BaAg2TiTeS2Se (P1)

This crystal was derived from BaAg2SnS3Se (P1) by replacing 33.3% of the S by Te in an ordered pattern, then replacing Sn by Ti.

GPAW relaxed the cell in PBEsol, with GPAW's PBE PAW data sets, plane waves to 550 eV, Gaussian smearing of 0.02 eV. That geometry also served for the hybrid HSE06 (VASP). A copy was also relaxed with the machine-learned potential SevenNet-l3i5.

Computing times, on virtual CPUs of a shared Intel Xeon server
Method | k-points | One run
PBEsol (GPAW) | 4×5×5 | 3.9 min on 2 CPUs
MS1 (VASP) | 4×5×5 | not given
HSE06 (VASP) | 3×3×3 | not given
SevenNet-l3i5 | n/a | under 1 s on 1 CPU
One run is the wall time to compute the 8-atom cell from scratch, at fixed geometry with those k-points, plus any analysis of its bands, orbitals and charges, which differs between methods. Semilocal runs correct the energies, forces and stresses of HSE06 (VASP) for a coarse k-mesh, and a single run's time leaves them out.

Spin-orbit coupling is left out of the properties listed below, though the crystal holds Te. The formation energy's elemental references include the S8 molecule. The HSE06 k-mesh is coarse, which can put its gap about 0.05 eV off.

The crystal is triclinic (P1). Its primitive cell in fractional coordinates:
a, b, c = 6.609, 6.592, 6.568 Å; α, β, γ = 122.39°, 106.07°, 102.51°
Te 0.1342 0.0552 0.5095
S 0.5284 0.6643 0.471
S 0.8528 0.3002 0.1491
Se 0.2329 0.7592 0.9231
Ag 0.9619 0.9691 0.8335
Ag 0.4434 0.264 0.0195
Ti 0.1965 0.6711 0.5058
Ba 0.6928 0.2547 0.5703

At 0 K, SevenNet-l3i5 finds no imaginary vibration in a supercell of 64 atoms.

Method | Band gap (eV) | Formation energy (eV/atom) | Volume per atom (Å³) | Bulk modulus (GPa)
PBEsol | 1.01 | −0.930 | 25.93 | n/a
HSE06 | 1.92 | n/a | n/a | n/a
SevenNet-l3i5 | n/a | −0.972 | 29.01 | 20

In PBEsol the gap is nearly direct; the valence edge is mainly Te p, Ag d and Se p; the conduction edge is mainly Ti d. r2SCAN in the program VASP has no result, as its relaxation didn't settle in 14 steps. r2SCAN in the program GPAW has no result, as its relaxation didn't settle in 14 steps.